Relaxed structures: Sb2TeSe

In Sb2TeSe, one Te atom in 9 (site 2 of 3) was replaced by P or Cl. All runs used one cell of 36 atoms, in which the atoms and the lattice relaxed.

P substituting for Te (site 2 of 3) in Sb2TeSe (P3m1), 1 in 9, relaxed in PBE+D3(BJ) (VASP):
{"group": "P31m", "cell": {"a": 7.206, "c": 22.619}, "sites": [["P", "1a", 0, 0, 0.9414], ["Sb", "1a", 0, 0, 0.4601], ["Sb", "1a", 0, 0, 0.7007], ["Sb", "2b", "1/3", "2/3", 0.4612], ["Sb", "2b", "1/3", "2/3", 0.6963], ["Sb", "3c", 0, 0.3319, 0.5323], ["Sb", "3c", 0, 0.3329, 0.2948], ["Sb", "3c", 0, 0.6643, 0.1376], ["Sb", "3c", 0, 0.6929, 0.8773], ["Se", "1a", 0, 0, 0.2166], ["Se", "2b", "1/3", "2/3", 0.2173], ["Se", "3c", 0, 0.6665, 0.3617], ["Se", "3c", 0, 0.6666, 0.6295], ["Te", "2b", "1/3", "2/3", 0.9514], ["Te", "3c", 0, 0.327, 0.0593], ["Te", "3c", 0, 0.3376, 0.7838]]}

Cl substituting for Te (site 2 of 3) in Sb2TeSe (P3m1), 1 in 9, relaxed in PBE+D3(BJ) (VASP):
{"group": "P31m", "cell": {"a": 7.272, "c": 22.588}, "sites": [["Cl", "1a", 0, 0, 0.9373], ["Sb", "1a", 0, 0, 0.4615], ["Sb", "1a", 0, 0, 0.6915], ["Sb", "2b", "1/3", "2/3", 0.4613], ["Sb", "2b", "1/3", "2/3", 0.6964], ["Sb", "3c", 0, 0.333, 0.2963], ["Sb", "3c", 0, 0.3334, 0.5321], ["Sb", "3c", 0, 0.6541, 0.8696], ["Sb", "3c", 0, 0.6659, 0.1406], ["Se", "1a", 0, 0, 0.2189], ["Se", "2b", "1/3", "2/3", 0.22], ["Se", "3c", 0, 0.6652, 0.3627], ["Se", "3c", 0, 0.666, 0.6298], ["Te", "2b", "1/3", "2/3", 0.9484], ["Te", "3c", 0, 0.3294, 0.0636], ["Te", "3c", 0, 0.3353, 0.7847]]}
